Li10Mn3F16 (R-3m)

The starting structure is Materials Project mp-777562.

Method
VASP relaxed the atoms and the lattice in PBE+U, with PBE PAW potentials (Li_sv, F, Mn_pv), a 520 eV cutoff, Gaussian smearing of 0.05 eV, U = 3.9 eV on Mn d and 4×4×4 k-points along the computed cell's own vectors. r2SCAN was run once at that geometry, with no U, from the same starting spins. The spins are collinear and spin–orbit coupling is left out, so no moment has an orbital part. An atom's moment is the part within a sphere round it, so the atoms' moments needn't add up to the cell's. In a test, such moments on V to Ni lay typically 0.2 to 0.4 μB from measured ordered moments. In a test, a search of spin orders like the one below ended with antiparallel spins for three in four known antiferromagnets, and with parallel ones for seven in eight ferromagnets.

Computing times, on virtual CPUs of a shared server
Method | k-points | Work | Runs | Total CPU time
PBE+U (VASP) | 4×4×4 | 1 cell of 29 atoms, relaxed | 7 | 3.9 h
r2SCAN (VASP) | 4×4×4 | 1 cell of 29 atoms, fixed geometry | 1 | 79 min
A total includes any relaxation, mostly from another method's geometry, and further runs for band edges, spin states, other properties or references, whose cells and meshes can differ.

The PBE+U formation energy is against the pure elements, each relaxed by the same method but with no U on Mn. It includes the fitted corrections of Wang et al. (2021) that the Materials Project uses: −0.462 eV for each F and −1.668 eV for each Mn. In a test on known compounds, such values lay typically 0.05 eV per atom from measured enthalpies, and over 0.18 in one case of ten. It doesn't show whether the crystal is stable against other compounds.

Structure
The crystal is trigonal (R-3m). Its 29-atom cell in JSON:
{"lattice_angstrom": [[3.0311, 5.25, 0.0], [-3.0311, 5.25, 0.0], [0.0, -3.5, 9.5518]], "species": ["Li", "Li", "Li", "Li", "Li", "Li", "Li", "Li", "Li", "Li", "F", "F", "F", "F", "F", "F", "F", "F", "F", "F", "F", "F", "F", "F", "F", "F", "Mn", "Mn", "Mn"], "fractional": [[0.2542, 0.7462, 0.2546], [0.7458, 0.7458, 0.7454], [0.5, 0.0, 0.0], [0.7462, 0.2542, 0.2546], [0.5, 0.5, 0.5], [0.0, 0.5, 0.0], [0.2538, 0.7458, 0.7454], [0.5, 0.5, 0.0], [0.7458, 0.2538, 0.7454], [0.2542, 0.2542, 0.2546], [0.878, 0.878, 0.1257], [0.3697, 0.878, 0.1257], [0.8785, 0.8785, 0.6355], [0.3963, 0.8401, 0.6327], [0.6037, 0.6037, 0.3673], [0.878, 0.3697, 0.1257], [0.1599, 0.6037, 0.3673], [0.6284, 0.6284, 0.8853], [0.3716, 0.3716, 0.1147], [0.8401, 0.3963, 0.6327], [0.122, 0.6303, 0.8743], [0.3963, 0.3963, 0.6327], [0.6037, 0.1599, 0.3673], [0.1215, 0.1215, 0.3645], [0.6303, 0.122, 0.8743], [0.122, 0.122, 0.8743], [0.8063, 0.8063, 0.4189], [0.0, 0.0, 0.0], [0.1937, 0.1937, 0.5811]]}

Spin moments in μB, in the same order of atoms:
PBE+U: 0.00 0.00 0.00 0.00 0.00 0.00 0.00 0.00 0.00 0.00 0.03 0.03 0.03 −0.03 0.03 0.03 0.03 0.00 0.00 −0.03 0.03 −0.03 0.03 −0.03 0.03 0.03 4.64 4.64 −4.64
r2SCAN: 0.00 0.00 0.00 0.00 0.00 0.00 0.00 0.00 0.00 0.00 0.04 0.04 0.04 −0.04 0.04 0.04 0.04 0.00 0.00 −0.04 0.04 −0.04 0.04 −0.04 0.04 0.04 4.57 4.58 −4.57

Results
Property | Method and value
Net spin moment of the 29-atom cell | PBE+U gives 5.00 μB, r2SCAN gives 5.00 μB
Formation energy | PBE+U gives −3.074 eV/atom
Volume | PBE+U gives 10.48 Å³ per atom

In PBE+U the state given has antiparallel spins that don't cancel, and a gap at the computed k-points. Its spins started with sizes of 5 μB on Mn. The crystal was first relaxed from a start with parallel spins, and two other patterns of signs were then tried at that geometry. The lower lay 3 meV per atom of Mn below the first state, so it was relaxed in its turn and is the one given. The first had parallel spins, with a net moment of 15.00 μB for this cell. So small a difference leaves the true order open. The relaxation kept the symmetry of the atoms and their starting spins. Any distortions of under 0.02 Å were then averaged out.